Relaxed structures: Ag2Hg7P8Br6

In Ag2Hg7P8Br6, one Ag atom in 4 was replaced by Zn or Pd. All runs used one cell of 46 atoms, in which the atoms and the lattice relaxed.

Ag2Hg7P8Br6 (C2/m), relaxed in r2SCAN:
{"group": "C2/m", "cell": {"a": 12.944, "b": 11.006, "c": 8.174, "beta": 101.16}, "sites": [["Ag", "4e", 0.25, 0.25, 0], ["Br", "4i", 0.1452, 0.5, 0.9578], ["Br", "8j", 0.1575, 0.2058, 0.648], ["Hg", "2c", 0, 0, 0.5], ["Hg", "4i", 0.2276, 0.5, 0.6299], ["Hg", "8j", 0.051, 0.3185, 0.2638], ["P", "4i", 0.0633, 0.5, 0.4318], ["P", "4i", 0.0861, 0, 0.2463], ["P", "8j", 0.0808, 0.1569, 0.0765]]}

Ag2Hg7P8Br6 (C2/m), relaxed in PBEsol:
{"group": "C2/m", "cell": {"a": 12.736, "b": 10.898, "c": 8.114, "beta": 100.75}, "sites": [["Ag", "4e", 0.25, 0.25, 0], ["Br", "4i", 0.1436, 0.5, 0.954], ["Br", "8j", 0.1559, 0.2088, 0.648], ["Hg", "2c", 0, 0, 0.5], ["Hg", "4i", 0.2261, 0.5, 0.6353], ["Hg", "8j", 0.0488, 0.3172, 0.2651], ["P", "4i", 0.0644, 0.5, 0.4314], ["P", "4i", 0.0861, 0, 0.2451], ["P", "8j", 0.0823, 0.1583, 0.0748]]}

Ag2Hg7P8Br6 (C2/m), relaxed in HSE06:
{"group": "C2/m", "cell": {"a": 13.043, "b": 11.041, "c": 8.175, "beta": 101.48}, "sites": [["Ag", "4e", 0.25, 0.25, 0], ["Br", "4i", 0.1457, 0.5, 0.954], ["Br", "8j", 0.1536, 0.2068, 0.6452], ["Hg", "2c", 0, 0, 0.5], ["Hg", "4i", 0.2261, 0.5, 0.6332], ["Hg", "8j", 0.0487, 0.3176, 0.2656], ["P", "4i", 0.0629, 0.5, 0.432], ["P", "4i", 0.0869, 0, 0.2479], ["P", "8j", 0.0796, 0.1566, 0.0783]]}

Zn substituting for Ag in Ag2Hg7P8Br6 (C2/m), 1 in 4, relaxed in r2SCAN:
46
Lattice="-4.7981 -5.4632 -8.1439 -4.8416 5.4534 -8.1102 8.0054 5.4023 -8.2384" pbc="T T T"
P -0.96 5.376 -22.526
Br -0.606 3.177 -19.208
Hg -3.439 1.94 -18.524
P 2.265 1.678 -16.956
P -4.123 3.672 -16.972
P 2.224 9.114 -16.952
Ag -0.015 2.681 -16.342
Br -5.254 0.273 -15.998
Br 1.303 5.407 -15.985
P -2.296 3.684 -15.728
P -2.567 5.414 -14.374
Hg -2.968 1.916 -14.204
Hg 3.409 3.422 -14.16
Hg 3.418 7.374 -14.196
Br -5.937 3.187 -13.75
Br 0.576 2.185 -13.476
Br 0.542 8.642 -13.443
Hg -0.363 5.395 -13.342
Hg -6.782 -0.031 -13.23
P -3.092 -0.036 -12.778
P 3.32 5.41 -12.8
Hg 2.405 -0.046 -12.287
P -4.944 -0.004 -11.667
P 1.447 5.416 -11.74
Hg -1.254 -0.01 -11.215
Hg 5.131 5.43 -11.198
Br 4.226 2.183 -11.096
Br -2.216 3.127 -10.905
Br -2.099 -3.228 -10.695
Hg -5.083 1.978 -10.278
Hg 1.349 3.451 -10.344
Hg -5.068 -1.956 -10.241
P 0.929 -0.014 -10.158
P 0.685 1.705 -8.794
Br 3.464 5.418 -8.554
Br -2.782 -0.313 -8.447
Zn -1.597 -2.747 -8.168
Ag -1.619 2.711 -8.151
Ag 4.805 2.686 -8.215
P 2.543 1.711 -7.588
P -3.913 -3.712 -7.473
P -3.923 3.718 -7.507
Hg 1.845 3.445 -6.023
Br -1.022 2.296 -5.396
Hg 0.802 -0.015 -4.096
P -0.671 0.009 -1.928

Zn substituting for Ag in Ag2Hg7P8Br6 (C2/m), 1 in 4, relaxed in PBEsol:
46
Lattice="-4.7418 -5.4177 -8.1034 -4.7792 5.3971 -8.0658 7.8538 5.3526 -8.1602" pbc="T T T"
P -1.007 5.305 -22.391
Br -0.663 3.104 -19.063
Hg -3.405 1.934 -18.423
P -4.122 3.62 -16.856
P 2.173 1.669 -16.828
P 2.133 9.015 -16.831
Ag -0.056 2.65 -16.231
Br -5.193 0.258 -15.878
Br 1.242 5.357 -15.835
P -2.284 3.63 -15.633
P -2.569 5.35 -14.274
Hg -2.995 1.896 -14.114
Hg 3.284 7.309 -14.096
Hg 3.294 3.366 -14.038
Br -5.842 3.14 -13.64
Br 0.552 2.195 -13.398
Br 0.539 8.525 -13.362
Hg -0.367 5.324 -13.284
Hg -6.683 -0.054 -13.207
P -3.057 -0.04 -12.699
P 3.248 5.356 -12.71
Hg 2.334 -0.049 -12.198
P -4.908 -0.014 -11.602
P 1.383 5.361 -11.648
Hg -1.282 0.001 -11.094
Hg 4.998 5.393 -11.074
Br 4.092 2.192 -10.996
Br -2.235 3.069 -10.846
Br -2.123 -3.193 -10.66
Hg 1.346 3.408 -10.262
Hg -4.97 -1.95 -10.186
Hg -5.012 1.965 -10.243
P 0.895 -0.005 -10.071
P 0.626 1.707 -8.708
Br 3.388 5.36 -8.523
Br -2.772 -0.311 -8.423
Zn -1.593 -2.725 -8.118
Ag -1.612 2.682 -8.099
Ag 4.705 2.66 -8.146
P 2.498 1.702 -7.526
P -3.849 3.657 -7.49
P -3.843 -3.673 -7.445
Hg 1.789 3.399 -5.954
Br -0.989 2.295 -5.351
Hg 0.778 -0.016 -4.066
P -0.654 0.014 -1.923

Zn substituting for Ag in Ag2Hg7P8Br6 (C2/m), 1 in 4, relaxed in HSE06:
46
Lattice="-4.8242 -5.4911 -8.136 -4.8517 5.4608 -8.0982 8.1111 5.429 -8.2664" pbc="T T T"
P -0.891 5.387 -22.498
Br -0.589 3.177 -19.259
Hg -3.398 1.936 -18.549
P 2.337 1.694 -16.968
P -4.066 3.678 -16.999
P 2.307 9.146 -16.964
Ag 0.039 2.684 -16.351
Br -5.269 0.308 -15.973
Br 1.375 5.431 -15.962
P -2.258 3.673 -15.734
P -2.512 5.412 -14.387
Hg -2.988 1.904 -14.221
Hg 3.476 3.432 -14.153
Hg 3.47 7.412 -14.182
Br -5.936 3.173 -13.763
Br 0.668 2.191 -13.443
Hg -0.282 5.399 -13.393
Br 0.652 8.675 -13.415
Hg -6.783 -0.05 -13.224
P -3.093 -0.052 -12.782
P 3.393 5.43 -12.804
Hg 2.465 -0.047 -12.302
P 1.51 5.428 -11.761
P -4.94 -0.009 -11.653
Hg -1.249 -0.011 -11.211
Br 4.251 2.184 -11.151
Hg 5.185 5.46 -11.172
Br -2.225 3.071 -10.866
Br -2.096 -3.234 -10.672
Hg 1.433 3.447 -10.384
Hg -5.055 1.995 -10.272
Hg -5.045 -1.966 -10.214
P 0.969 -0.02 -10.204
P 0.762 1.698 -8.837
Br 3.528 5.428 -8.604
Br -2.764 -0.37 -8.463
Zn -1.59 -2.761 -8.169
Ag 4.877 2.699 -8.234
Ag -1.604 2.715 -8.15
P 2.596 1.713 -7.602
P -3.97 3.732 -7.462
P -3.966 -3.739 -7.437
Hg 1.847 3.435 -6.027
Br -0.983 2.359 -5.434
Hg 0.822 -0.016 -4.101
P -0.696 0.017 -1.913

Pd substituting for Ag in Ag2Hg7P8Br6 (C2/m), 1 in 4, relaxed in r2SCAN:
46
Lattice="-4.8216 -5.4394 -8.03 -4.9936 5.586 -8.0249 7.8776 5.3819 -8.0253" pbc="T T T"
P -1.193 5.627 -22.144
Br -0.853 3.279 -18.828
Hg -3.699 1.941 -18.097
P 2.184 1.654 -16.674
P 2.013 9.224 -16.651
P -4.475 3.721 -16.627
Ag -0.205 2.75 -16.054
Br 1.008 5.433 -15.722
P -2.594 3.845 -15.433
P -2.75 5.583 -14.076
Hg 3.289 3.559 -14.011
Hg -3.054 2.047 -13.883
Hg 3.225 7.558 -13.867
Br -6.104 3.268 -13.544
Br 0.443 2.221 -13.279
Br 0.318 8.672 -13.224
Hg -6.884 0.185 -13.085
Hg -0.52 5.524 -13.103
P -3.211 0.027 -12.58
P 3.134 5.507 -12.584
Hg 2.292 -0.043 -12.041
P -5.076 0.09 -11.503
P 1.278 5.432 -11.494
Hg -1.403 -0.067 -10.998
Hg 4.932 5.415 -10.975
Br 4.093 2.267 -10.854
Br -2.397 3.334 -10.93
Br -2.183 -3.15 -10.539
Hg -5.234 -1.93 -10.199
Hg 1.187 3.381 -10.211
Hg -5.107 2.027 -10.053
P 0.783 -0.128 -9.964
P 0.552 1.626 -8.647
Br -3.077 0.292 -8.383
Br 3.404 5.506 -8.356
Pd -1.647 -2.734 -8.029
Ag 4.703 2.677 -8.027
Ag -1.733 2.779 -8.026
Br -0.389 5.265 -7.67
P -3.812 -3.603 -7.456
P 2.399 1.715 -7.427
P -4.018 3.931 -7.405
Hg 1.642 3.53 -6
Br -1.069 2.223 -5.123
Hg 0.764 -0.014 -4.014
P -0.716 -0.026 -1.977

Pd substituting for Ag in Ag2Hg7P8Br6 (C2/m), 1 in 4, relaxed in PBEsol:
46
Lattice="-4.7835 -5.4072 -7.9979 -4.9143 5.5206 -7.9948 7.7502 5.363 -7.963" pbc="T T T"
P -1.224 5.592 -22.04
Br -0.899 3.213 -18.735
Hg -3.616 1.904 -17.979
P 2.063 1.656 -16.585
P -4.421 3.66 -16.521
P 1.957 9.129 -16.53
Ag -0.232 2.727 -15.968
Br 0.992 5.364 -15.613
P -2.527 3.798 -15.351
Hg 3.151 3.55 -13.957
P -2.717 5.548 -14.017
Hg -3.016 2.057 -13.763
Hg 3.149 7.541 -13.737
Br -6.029 3.177 -13.522
Br 0.435 2.242 -13.201
Br 0.32 8.57 -13.17
Hg -6.791 0.198 -13.073
Hg -0.501 5.517 -13.066
P -3.175 0.015 -12.521
P 3.084 5.471 -12.516
Hg 2.225 -0.033 -11.971
P -5.039 0.077 -11.452
P 1.235 5.391 -11.422
Hg -1.424 -0.106 -10.901
Br -2.4 3.274 -10.896
Hg 4.821 5.345 -10.872
Br 3.999 2.292 -10.768
Br -2.186 -3.086 -10.451
Hg -5.199 -1.966 -10.21
Hg 1.171 3.32 -10.201
Hg -4.996 1.975 -9.978
P 0.76 -0.137 -9.896
P 0.5 1.628 -8.603
Br -3.042 0.303 -8.369
Br 3.327 5.498 -8.325
Pd -1.65 -2.715 -7.989
Ag -1.716 2.749 -7.988
Ag 4.617 2.67 -7.972
Br -0.389 5.196 -7.606
P -3.794 -3.569 -7.452
P 2.362 1.732 -7.408
P -3.931 3.87 -7.372
Hg 1.565 3.523 -5.997
Br -1.031 2.224 -5.08
Hg 0.742 -0.011 -3.99
P -0.714 -0.05 -1.958

Pd substituting for Ag in Ag2Hg7P8Br6 (C2/m), 1 in 4, relaxed in HSE06:
46
Lattice="-4.8244 -5.4435 -8.0195 -5.0307 5.6255 -8.0178 7.9273 5.3818 -8.0392" pbc="T T T"
P -1.173 5.677 -22.136
Br -0.884 3.301 -18.852
Hg -3.673 1.964 -18.091
P 2.249 1.645 -16.696
P 2.044 9.253 -16.667
P -4.486 3.746 -16.624
Ag -0.188 2.766 -16.053
Br 1.012 5.42 -15.695
P -2.626 3.888 -15.41
P -2.759 5.63 -14.059
Hg 3.296 3.569 -14.015
Hg -3.067 2.09 -13.846
Hg 3.223 7.606 -13.842
Br -6.126 3.262 -13.568
Br 0.507 2.232 -13.254
Br 0.358 8.673 -13.213
Hg -6.89 0.232 -13.092
Hg -0.494 5.566 -13.133
P -3.217 0.043 -12.572
P 3.155 5.528 -12.588
Hg 2.327 -0.046 -12.044
P -5.086 0.108 -11.495
P 1.293 5.448 -11.499
Hg -1.414 -0.081 -10.975
Br -2.462 3.369 -10.976
Hg 4.942 5.41 -10.953
Br 4.09 2.304 -10.873
Br -2.177 -3.111 -10.498
Hg -5.236 -1.939 -10.22
Hg 1.225 3.371 -10.244
P 0.796 -0.144 -9.97
Hg -5.084 2.046 -10.032
P 0.581 1.62 -8.666
Br -3.092 0.364 -8.406
Br 3.436 5.557 -8.392
Pd -1.636 -2.737 -8.024
Ag 4.739 2.675 -8.034
Ag -1.74 2.797 -8.024
Br -0.387 5.23 -7.641
P -3.817 -3.595 -7.443
P 2.404 1.724 -7.42
P -4.061 3.974 -7.381
Hg 1.605 3.549 -6.016
Br -1.018 2.225 -5.071
Hg 0.776 -0.015 -4.015
P -0.72 -0.036 -1.988
